Crystal record: Hf3Ti3Ni4Zn2 (I4mm)

Hf3Ti3Ni4Zn2 was derived from Ti3Ni2Zn (P4/mmm) by replacing 50% of the Ti by Hf in an ordered pattern, then rearranging the Hf and Ti atoms into a pattern of space group I4mm.

VASP relaxed the cell in r2SCAN, with PBE PAW potentials (Ti_sv, Ni, Zn, Hf_pv), a 450 eV cutoff, Gaussian smearing of 0.1 eV. A copy was also relaxed with the machine-learned potential PET-OMat-S.

Computing times, on virtual CPUs of a shared Intel Xeon server
Method | k-points | One run
r2SCAN (VASP) | 8×8×8 | 3.7 min on 16 CPUs
OFR2 (VASP) | 8×8×8 | 3.7 min on 8 CPUs
PET-OMat-S | n/a | under 1 s on 1 CPU
One run is the wall time to compute the 12-atom cell from scratch, at fixed geometry with those k-points, plus any analysis of its bands, orbitals and charges, which differs between methods.

A machine-learned potential finds that this structure, once disturbed, distorts and gains at least 18 meV per atom. The properties listed below are for a state with no moment on Ni. The density of states is a broadened average over interpolated bands, and can be 20% or more from the value at the Fermi level itself. The k-mesh alone can make changes of about 3% in the density of states, so its trend here is hardly resolved.

Formation energy (eV/atom): r2SCAN gives −0.292, PET-OMat-S gives −0.305
Volume per atom (Å³): r2SCAN gives 15.22, PET-OMat-S gives 15.49
Density of states within 0.4 eV of E_F (states/eV per atom): r2SCAN gives 1.09

It has no band gap in r2SCAN, and the states at the Fermi level are mainly Ti d and Ni d.

At 0 K, PET-OMat-S finds it unstable, with imaginary vibration at the zone centre (down to 58i cm⁻¹). In r2SCAN another ordering, of space group I4/mmm, lies 2 meV/atom lower.

The crystal is tetragonal (I4mm). Its primitive cell in extended XYZ format, in Å:
12
Lattice="0 4.3755 0 0 0 -4.3755 -9.5391 -2.1878 -2.1878" pbc="T T T"
Hf -0.047 0 -4.376
Hf -6.481 2.188 -2.188
Hf -3.002 2.188 -2.188
Ti -9.479 0 -4.376
Ti -6.503 0 -4.376
Ti -3.103 0 -4.376
Ni -7.999 0 -2.188
Ni -7.999 2.188 -4.376
Ni -1.545 0 -2.188
Ni -1.545 2.188 -4.376
Zn -4.767 0 -2.188
Zn -4.767 2.188 -4.376